Relaxed structures: CaLaInO4

In CaLaInO4, every In atom was replaced by Al, Sc or Ga. Each began in the structure of CaLaInO4, and the atoms and the lattice relaxed within its symmetry.

CaLaInO4 (I4mm), unstable to distortion according to a learned potential, relaxed in PBE (Quantum ESPRESSO):
{"group": "I4mm", "cell": {"a": 4.157, "c": 12.322}, "sites": [["Ca", "2a", 0, 0, 0.3552], ["In", "2a", 0, 0, 0.9953], ["La", "2a", 0, 0, 0.6417], ["O", "2a", 0, 0, 0.1796], ["O", "2a", 0, 0, 0.8187], ["O", "4b", 0, 0.5, 0.0047]]}

CaLaGaO4 (I4mm), unstable to distortion according to a learned potential, relaxed in PBE (Quantum ESPRESSO):
{"group": "I4mm", "cell": {"a": 3.837, "c": 12.413}, "sites": [["Ca", "2a", 0, 0, 0.3578], ["Ga", "2a", 0, 0, 0.9889], ["La", "2a", 0, 0, 0.6434], ["O", "2a", 0, 0, 0.1744], ["O", "2a", 0, 0, 0.8302], ["O", "4b", 0, 0.5, 0.0026]]}

CaLaScO4 (I4mm), held on the lattice of CaLaInO4, relaxed in PBE (Quantum ESPRESSO):
{"group": "I4mm", "cell": {"a": 4.157, "c": 12.322}, "sites": [["Ca", "2a", 0, 0, 0.3541], ["La", "2a", 0, 0, 0.641], ["O", "2a", 0, 0, 0.1756], ["O", "2a", 0, 0, 0.8233], ["O", "4b", 0, 0.5, 0.0052], ["Sc", "2a", 0, 0, 0.9956]]}
